Relaxed structures: La3Ti2N3O4

In La3Ti2N3O4 at 8 GPa, every La atom was replaced by Al or Sc. Each began in the structure of La3Ti2N3O4, and the atoms and the lattice relaxed at 8 GPa within its symmetry.

La3Ti2N3O4 (I-4m2), at 8 GPa, relaxed in PBE (CP2K):
{"group": "I-4m2", "cell": {"a": 3.896, "c": 20.567}, "sites": [["La", "2a", 0, 0, 0], ["La", "4e", 0, 0, 0.1822], ["N", "2b", 0, 0, 0.5], ["N", "4f", 0, 0.5, 0.0993], ["O", "4e", 0, 0, 0.2959], ["O", "4f", 0, 0.5, 0.6051], ["Ti", "4e", 0, 0, 0.407]]}

Al3Ti2N3O4 (I-4m2), at 8 GPa, relaxed in PBEsol (VASP):
{"group": "I-4m2", "cell": {"a": 3.714, "c": 17.854}, "sites": [["Al", "2a", 0, 0, 0], ["Al", "4e", 0, 0, 0.1785], ["N", "2b", 0, 0, 0.5], ["N", "4f", 0, 0.5, 0.1281], ["O", "4e", 0, 0, 0.2734], ["O", "4f", 0, 0.5, 0.632], ["Ti", "4e", 0, 0, 0.3891]]}

Al3Ti2N3O4 (I-4m2), at 8 GPa, relaxed in PBE (CP2K):
{"group": "I-4m2", "cell": {"a": 3.734, "c": 18.131}, "sites": [["Al", "2a", 0, 0, 0], ["Al", "4e", 0, 0, 0.1788], ["N", "2b", 0, 0, 0.5], ["N", "4f", 0, 0.5, 0.1285], ["O", "4e", 0, 0, 0.2726], ["O", "4f", 0, 0.5, 0.6327], ["Ti", "4e", 0, 0, 0.3907]]}

Sc3Ti2N3O4 (I-4m2), at 8 GPa, relaxed in PBEsol (VASP):
{"group": "I-4m2", "cell": {"a": 3.71, "c": 18.731}, "sites": [["N", "2a", 0, 0, 0], ["N", "4f", 0, 0.5, 0.5953], ["O", "4e", 0, 0, 0.2142], ["O", "4f", 0, 0.5, 0.1269], ["Sc", "2b", 0, 0, 0.5], ["Sc", "4e", 0, 0, 0.3163], ["Ti", "4e", 0, 0, 0.1023]]}

Sc3Ti2N3O4 (I-4m2), at 8 GPa, relaxed in PBE (CP2K):
{"group": "I-4m2", "cell": {"a": 3.757, "c": 18.808}, "sites": [["N", "2b", 0, 0, 0.5], ["N", "4f", 0, 0.5, 0.0982], ["O", "4e", 0, 0, 0.2854], ["O", "4f", 0, 0.5, 0.6257], ["Sc", "2a", 0, 0, 0], ["Sc", "4e", 0, 0, 0.1838], ["Ti", "4e", 0, 0, 0.3979]]}
